Cr3NbV2N6 (P3m1)

This crystal was modelled from Cr3NbTi2N6 (P3m1; itself made from TiN by substitution) by replacing Ti by V.

Structure relaxed by PBEsol in the program VASP. Relaxed separately: the machine-learned potential PET-OMat-S.

Computing times, on virtual CPUs of a shared Intel Xeon server
Method | k-points | One run
PBEsol (VASP) | 12×12×2 | not given
TASK (VASP) | 12×12×2 | not given
HSE06 (VASP) | 7×7×1 | not given
PET-OMat-S | n/a | under 1 s on 1 CPU
PBEsol+DMFT (w2dynamics) | 16×16×4 | 20 min on 16 CPUs
One run is the wall time to compute the 12-atom cell from scratch, at fixed geometry with those k-points, plus any analysis of its bands, orbitals and charges, which differs between methods. DMFT's k-points and times are for primitive cells, which can have fewer atoms, and one run covers its bands and all the iterations of its loop.

A machine-learned potential finds that this structure, once disturbed, distorts and gains at least 22 meV per atom. The spins were started parallel, and another order may lie lower.

Property | Method and value
Formation energy (eV/atom) | PET-OMat-S gives −0.711
Volume per atom (Å³) | PET-OMat-S gives 9.13
Bulk modulus (GPa) | PET-OMat-S gives 268

r2SCAN in the program Quantum ESPRESSO has no result, as it failed a test of convergence. Dynamical mean-field theory (PBEsol+DMFT in w2dynamics; U = 5.7 eV and J = 0.7 eV on Cr d; U = 3.1 eV and J = 0.48 eV on Nb d; U = 5.8 eV and J = 0.64 eV on V d; a static U of 6 eV on N p) describes the paramagnet at 600 K. Such results depend on U and J, and some true Mott insulators stay metals. The paramagnet is a bad metal, in which d electrons of Cr scatter too strongly to form quasiparticles, so it has no mass enhancement. It has unscreened d moments of up to 2.2 μB.

At 0 K, PET-OMat-S finds it unstable, with imaginary vibration in a supercell of 48 atoms (down to 193i cm⁻¹).

The crystal is trigonal (P3m1). Its primitive cell in POSCAR format:
Cr3NbV2N6
1.0
2.9585 0 0
-1.4792 2.5621 0
0 0 13.9845
N V Cr Nb
6 2 3 1
Direct
0.6667 0.3333 0.092
0 0 0.2523
0.3333 0.6667 0.4127
0.6667 0.3333 0.5776
0 0 0.7363
0.3333 0.6667 0.9287
0 0 0.012
0 0 0.4924
0.3333 0.6667 0.1671
0.6667 0.3333 0.3402
0.3333 0.6667 0.656
0.6667 0.3333 0.8326